Relaxed structures: SrLaAgS2Te

The amount of Bi in SrLaAgS2Te was varied, by putting it in place of one Te atom in cells of 36 and 24 atoms. In each cell the atoms and the lattice relaxed.

SrLaAgS2Te (Cmcm), relaxed in PBEsol:
{"group": "Cmcm", "cell": {"a": 4.161, "b": 14.22, "c": 11.401}, "sites": [["Ag", "4c", 0, 0.4882, 0.75], ["La", "4a", 0, 0, 0], ["S", "8f", 0, 0.3762, 0.5814], ["Sr", "4c", 0, 0.2084, 0.25], ["Te", "4c", 0, 0.1132, 0.75]]}

SrLaAgS2Te (Cmcm), relaxed in r2SCANh:
{"group": "Cmcm", "cell": {"a": 4.215, "b": 14.417, "c": 11.615}, "sites": [["Ag", "4c", 0, 0.4901, 0.75], ["La", "4a", 0, 0, 0], ["S", "8f", 0, 0.3777, 0.5823], ["Sr", "4c", 0, 0.2086, 0.25], ["Te", "4c", 0, 0.1138, 0.75]]}

Bi substituting for Te in SrLaAgS2Te (Cmcm), 16.7% Bi, spin-polarized, relaxed in r2SCAN:
{"group": "Amm2", "cell": {"a": 11.641, "b": 12.569, "c": 14.599}, "sites": [["Ag", "2a", 0, 0, 0.8233], ["Ag", "2b", 0.5, 0, 0.837], ["Ag", "4d", 0, 0.1665, 0.3248], ["Ag", "4e", 0.5, 0.1599, 0.3459], ["Bi", "2b", 0.5, 0, 0.2152], ["La", "4c", 0.2502, 0, 0.3352], ["La", "8f", 0.2486, 0.1673, 0.8333], ["S", "4c", 0.1667, 0, 0.7117], ["S", "4c", 0.3343, 0, 0.9511], ["S", "8f", 0.1659, 0.1663, 0.2126], ["S", "8f", 0.3319, 0.1681, 0.457], ["Sr", "2a", 0, 0, 0.1268], ["Sr", "2b", 0.5, 0, 0.5417], ["Sr", "4d", 0, 0.1672, 0.6257], ["Sr", "4e", 0.5, 0.1667, 0.0354], ["Te", "2a", 0, 0, 0.4485], ["Te", "4d", 0, 0.166, 0.9477], ["Te", "4e", 0.5, 0.1722, 0.7206]]}

Bi substituting for Te in SrLaAgS2Te (Cmcm), 16.7% Bi, spin-polarized, relaxed in PBEsol:
{"group": "Amm2", "cell": {"a": 11.42, "b": 12.39, "c": 14.419}, "sites": [["Ag", "2a", 0, 0, 0.822], ["Ag", "2b", 0.5, 0, 0.8379], ["Ag", "4d", 0, 0.1665, 0.3231], ["Ag", "4e", 0.5, 0.1606, 0.3482], ["Bi", "2b", 0.5, 0, 0.2153], ["La", "4c", 0.2499, 0, 0.3354], ["La", "8f", 0.2486, 0.1674, 0.8332], ["S", "4c", 0.1675, 0, 0.7106], ["S", "4c", 0.3338, 0, 0.952], ["S", "8f", 0.1668, 0.1661, 0.2113], ["S", "8f", 0.3307, 0.1679, 0.4583], ["Sr", "2a", 0, 0, 0.1268], ["Sr", "2b", 0.5, 0, 0.542], ["Sr", "4d", 0, 0.1672, 0.6259], ["Sr", "4e", 0.5, 0.1665, 0.0351], ["Te", "2a", 0, 0, 0.448], ["Te", "4d", 0, 0.1661, 0.9473], ["Te", "4e", 0.5, 0.1732, 0.7208]]}

Bi substituting for Te in SrLaAgS2Te (Cmcm), 25% Bi, spin-polarized, relaxed in r2SCAN:
24
Lattice="-2.085 7.3512 0 8.3443 0.0012 0 -4.1721 -0.0006 -11.6631" pbc="T T T"
S -4.152 5.583 -10.691
S -0.017 5.559 -10.698
Te 0.015 1.647 -8.747
Bi 4.155 1.746 -8.747
Sr -2.076 4.366 -8.747
Sr 2.079 4.407 -8.747
Ag -4.221 7.236 -8.747
Ag 0.051 7.202 -8.747
S -0.017 5.559 -6.796
S 4.192 5.584 -6.804
La -2.086 7.342 -5.811
La 2.088 7.337 -5.815
S -2.085 1.763 -4.842
S 2.085 1.766 -4.842
Ag 2.086 0.12 -2.917
Ag 6.258 0.121 -2.915
Sr 0 3.037 -2.911
Sr 4.172 3.037 -2.92
Te -2.085 5.652 -2.925
Te 2.087 5.653 -2.906
S 2.087 1.764 -0.99
S 6.257 1.766 -0.989
La -2.084 7.336 -0.017
La 2.086 7.342 -0.021

Bi substituting for Te in SrLaAgS2Te (Cmcm), 25% Bi, spin-polarized, relaxed in PBEsol:
24
Lattice="-2.0555 7.2641 0 8.2253 0.0009 0 -4.1126 -0.0005 -11.4354" pbc="T T T"
S -4.092 5.498 -10.493
S -0.018 5.475 -10.503
Te 0.018 1.624 -8.577
Bi 4.093 1.721 -8.577
Sr -2.048 4.311 -8.577
Sr 2.05 4.355 -8.577
Ag -4.15 7.119 -8.577
Ag 0.039 7.081 -8.577
S 4.133 5.499 -6.66
S -0.018 5.475 -6.65
La 2.058 7.246 -5.697
La -2.056 7.26 -5.704
S -2.057 1.762 -4.757
S 2.057 1.764 -4.758
Ag 2.056 0.144 -2.86
Ag 6.169 0.144 -2.858
Sr 0 3 -2.854
Sr 4.113 3 -2.864
Te -2.056 5.596 -2.867
Te 2.057 5.597 -2.851
S 2.056 1.763 -0.961
S 6.17 1.764 -0.96
La -2.055 7.246 -0.02
La 2.057 7.261 -0.014
